Relaxed structures: TaNbW2Co8

A uniaxial stress strained TaNbW2Co8 along [1-100]. Positive strain is tensile. The atoms and the rest of the lattice relaxed, so that the only stress is the imposed one.

TaNbW2Co8 (P3m1), relaxed in PBEsol:
{"group": "P3m1", "cell": {"a": 4.659, "c": 7.601}, "sites": [["Co", "1b", "1/3", "2/3", 0.4997], ["Co", "1b", "1/3", "2/3", 0.9997], ["Co", "3d", 0.1653, 0.3307, 0.2504], ["Co", "3d", 0.5015, 0.0029, 0.751], ["Nb", "1a", 0, 0, 0.5663], ["Ta", "1c", "2/3", "1/3", 0.0662], ["W", "1a", 0, 0, 0.9317], ["W", "1c", "2/3", "1/3", 0.4322]]}

TaNbW2Co8 (P3m1), relaxed in HSE06:
{"group": "P3m1", "cell": {"a": 4.656, "c": 7.635}, "sites": [["Co", "1b", "1/3", "2/3", 0.0008], ["Co", "1b", "1/3", "2/3", 0.5003], ["Co", "3d", 0.166, 0.332, 0.2534], ["Co", "3d", 0.5008, 0.0017, 0.754], ["Nb", "1a", 0, 0, 0.5701], ["Ta", "1c", "2/3", "1/3", 0.0655], ["W", "1a", 0, 0, 0.9208], ["W", "1c", "2/3", "1/3", 0.4203]]}

TaNbW2Co8 (P3m1), -1.5% uniaxial strain along [1-100], relaxed in r2SCAN:
{"group": "Cm", "cell": {"a": 7.973, "b": 4.695, "c": 7.662, "beta": 90.01}, "sites": [["Co", "2a", 0.0024, 0.5, 0.2498], ["Co", "2a", 0.1644, 0, 0.7506], ["Co", "2a", 0.3324, 0, 0.5004], ["Co", "2a", 0.3343, 0, 0.0004], ["Co", "4b", 0.2503, 0.2516, 0.2479], ["Co", "4b", 0.4162, 0.2513, 0.7487], ["Nb", "2a", 0.4999, 0.5, 0.4329], ["Ta", "2a", 0.1667, 0.5, 0.9332], ["W", "2a", 0.0004, 0, 0.0697], ["W", "2a", 0.1664, 0.5, 0.5698]]}

TaNbW2Co8 (P3m1), -1.5% uniaxial strain along [1-100], relaxed in PBEsol:
{"group": "Cm", "cell": {"a": 7.949, "b": 4.681, "c": 7.63, "beta": 90.0}, "sites": [["Co", "2a", 0.0026, 0.5, 0.25], ["Co", "2a", 0.1642, 0, 0.7506], ["Co", "2a", 0.3325, 0, 0.5004], ["Co", "2a", 0.3341, 0, 0.0003], ["Co", "4b", 0.2504, 0.2519, 0.2484], ["Co", "4b", 0.4162, 0.2517, 0.749], ["Nb", "2a", 0, 0, 0.4336], ["Ta", "2a", 0.1666, 0.5, 0.9336], ["W", "2a", 0.0004, 0, 0.0686], ["W", "2a", 0.1664, 0.5, 0.5681]]}

TaNbW2Co8 (P3m1), -1.5% uniaxial strain along [1-100], relaxed in HSE06:
{"group": "Cm", "cell": {"a": 7.943, "b": 4.679, "c": 7.664, "beta": 90.02}, "sites": [["Co", "2a", 0.0009, 0.5, 0.2444], ["Co", "2a", 0.166, 0, 0.7446], ["Co", "2a", 0.3314, 0, 0.9992], ["Co", "2a", 0.335, 0, 0.4996], ["Co", "4b", 0.2492, 0.2506, 0.2467], ["Co", "4b", 0.4174, 0.2503, 0.7475], ["Nb", "2a", 0.4997, 0.5, 0.4307], ["Ta", "2a", 0.1668, 0.5, 0.9339], ["W", "2a", 0.0009, 0, 0.0795], ["W", "2a", 0.1662, 0.5, 0.5798]]}

TaNbW2Co8 (P3m1), -3% uniaxial strain along [1-100], relaxed in r2SCAN:
{"group": "Cm", "cell": {"a": 7.852, "b": 4.718, "c": 7.694, "beta": 90.02}, "sites": [["Co", "2a", 0.0039, 0.5, 0.255], ["Co", "2a", 0.1629, 0, 0.7557], ["Co", "2a", 0.3279, 0, 0.5005], ["Co", "2a", 0.3388, 0, 0.0005], ["Co", "4b", 0.2516, 0.2511, 0.2453], ["Co", "4b", 0.415, 0.2508, 0.7462], ["Nb", "2a", 0.4992, 0.5, 0.4329], ["Ta", "2a", 0.1673, 0.5, 0.933], ["W", "2a", 0.0012, 0, 0.0696], ["W", "2a", 0.1657, 0.5, 0.5696]]}

TaNbW2Co8 (P3m1), -3% uniaxial strain along [1-100], relaxed in PBEsol:
{"group": "Cm", "cell": {"a": 7.828, "b": 4.704, "c": 7.662, "beta": 90.01}, "sites": [["Co", "2a", 0.0039, 0.5, 0.2532], ["Co", "2a", 0.1628, 0, 0.7538], ["Co", "2a", 0.3298, 0, 0.5004], ["Co", "2a", 0.3368, 0, 0.0004], ["Co", "4b", 0.2515, 0.2516, 0.2468], ["Co", "4b", 0.415, 0.2513, 0.7474], ["Nb", "2a", 0.4997, 0.5, 0.4335], ["Ta", "2a", 0.1669, 0.5, 0.9334], ["W", "2a", 0.001, 0, 0.0687], ["W", "2a", 0.1659, 0.5, 0.5681]]}

TaNbW2Co8 (P3m1), -3% uniaxial strain along [1-100], relaxed in HSE06:
{"group": "Cm", "cell": {"a": 7.822, "b": 4.702, "c": 7.704, "beta": 90.09}, "sites": [["Co", "2a", 0.0043, 0.5, 0.271], ["Co", "2a", 0.1623, 0, 0.7709], ["Co", "2a", 0.3124, 0, 0.5006], ["Co", "2a", 0.3547, 0, 0.0009], ["Co", "4b", 0.2524, 0.2499, 0.2375], ["Co", "4b", 0.4141, 0.2492, 0.7382], ["Nb", "2a", 0.4947, 0.5, 0.4308], ["Ta", "2a", 0.1721, 0.5, 0.931], ["W", "2a", 0.0064, 0, 0.0719], ["W", "2a", 0.1603, 0.5, 0.5713]]}

TaNbW2Co8 (P3m1), -4.5% uniaxial strain along [1-100], relaxed in r2SCAN:
{"group": "Cm", "cell": {"a": 7.73, "b": 4.743, "c": 7.737, "beta": 90.03}, "sites": [["Co", "2a", 0.0059, 0.5, 0.2636], ["Co", "2a", 0.1609, 0, 0.7644], ["Co", "2a", 0.321, 0, 0.5006], ["Co", "2a", 0.3457, 0, 0.0006], ["Co", "4b", 0.2531, 0.2506, 0.2415], ["Co", "4b", 0.4133, 0.2503, 0.7424], ["Nb", "2a", 0.498, 0.5, 0.433], ["Ta", "2a", 0.1685, 0.5, 0.9327], ["W", "2a", 0.0025, 0, 0.0687], ["W", "2a", 0.1644, 0.5, 0.5686]]}

TaNbW2Co8 (P3m1), -4.5% uniaxial strain along [1-100], relaxed in PBEsol:
{"group": "Cm", "cell": {"a": 7.707, "b": 4.729, "c": 7.703, "beta": 90.03}, "sites": [["Co", "2a", 0.0059, 0.5, 0.2615], ["Co", "2a", 0.1608, 0, 0.7621], ["Co", "2a", 0.323, 0, 0.5005], ["Co", "2a", 0.3436, 0, 0.0005], ["Co", "4b", 0.2532, 0.2511, 0.2429], ["Co", "4b", 0.4133, 0.2508, 0.7435], ["Nb", "2a", 0.4985, 0.5, 0.4336], ["Ta", "2a", 0.1681, 0.5, 0.9332], ["W", "2a", 0.0024, 0, 0.0683], ["W", "2a", 0.1646, 0.5, 0.5677]]}

TaNbW2Co8 (P3m1), -4.5% uniaxial strain along [1-100], relaxed in HSE06:
{"group": "Cm", "cell": {"a": 7.701, "b": 4.727, "c": 7.748, "beta": 90.09}, "sites": [["Co", "2a", 0.0054, 0.5, 0.2752], ["Co", "2a", 0.1612, 0, 0.7748], ["Co", "2a", 0.3105, 0, 0.5009], ["Co", "2a", 0.3564, 0, 0.0014], ["Co", "4b", 0.253, 0.2493, 0.2364], ["Co", "4b", 0.4136, 0.2485, 0.7371], ["Nb", "2a", 0.4938, 0.5, 0.4301], ["Ta", "2a", 0.1729, 0.5, 0.9297], ["W", "2a", 0.0072, 0, 0.0707], ["W", "2a", 0.1596, 0.5, 0.5701]]}

TaNbW2Co8 (P3m1), -4.5% uniaxial strain along [1-100], other dimensions held, relaxed in r2SCAN:
{"group": "Cm", "cell": {"a": 7.73, "b": 4.673, "c": 7.633, "beta": 90.0}, "sites": [["Co", "2a", 0.0044, 0.5, 0.7432], ["Co", "2a", 0.1623, 0, 0.2425], ["Co", "2a", 0.3266, 0, 0.4994], ["Co", "2a", 0.3401, 0, 0.9994], ["Co", "4b", 0.2519, 0.2512, 0.7551], ["Co", "4b", 0.4146, 0.2509, 0.2544], ["Nb", "2a", 0.4989, 0.5, 0.5668], ["Ta", "2a", 0.1676, 0.5, 0.067], ["W", "2a", 0.0015, 0, 0.9313], ["W", "2a", 0.1654, 0.5, 0.4315]]}

TaNbW2Co8 (P3m1), -4.5% uniaxial strain along [1-100], other dimensions held, relaxed in PBEsol:
{"group": "Cm", "cell": {"a": 7.707, "b": 4.659, "c": 7.601, "beta": 90.0}, "sites": [["Co", "2a", 0.0044, 0.5, 0.7459], ["Co", "2a", 0.1623, 0, 0.2453], ["Co", "2a", 0.3292, 0, 0.4995], ["Co", "2a", 0.3373, 0, 0.9996], ["Co", "4b", 0.2519, 0.2516, 0.7533], ["Co", "4b", 0.4147, 0.2514, 0.2529], ["Nb", "2a", 0.4995, 0.5, 0.5663], ["Ta", "2a", 0.1671, 0.5, 0.0666], ["W", "2a", 0.0012, 0, 0.9319], ["W", "2a", 0.1657, 0.5, 0.4327]]}

TaNbW2Co8 (P3m1), -4.5% uniaxial strain along [1-100], other dimensions held, relaxed in HSE06:
{"group": "Cm", "cell": {"a": 7.701, "b": 4.656, "c": 7.635, "beta": 90.0}, "sites": [["Co", "2a", 0.0048, 0.5, 0.7282], ["Co", "2a", 0.1617, 0, 0.228], ["Co", "2a", 0.3119, 0, 0.4992], ["Co", "2a", 0.355, 0, 0.9989], ["Co", "4b", 0.2526, 0.25, 0.7622], ["Co", "4b", 0.4139, 0.2493, 0.2619], ["Nb", "2a", 0.4945, 0.5, 0.5691], ["Ta", "2a", 0.1723, 0.5, 0.0692], ["W", "2a", 0.0062, 0, 0.929], ["W", "2a", 0.1606, 0.5, 0.4302]]}
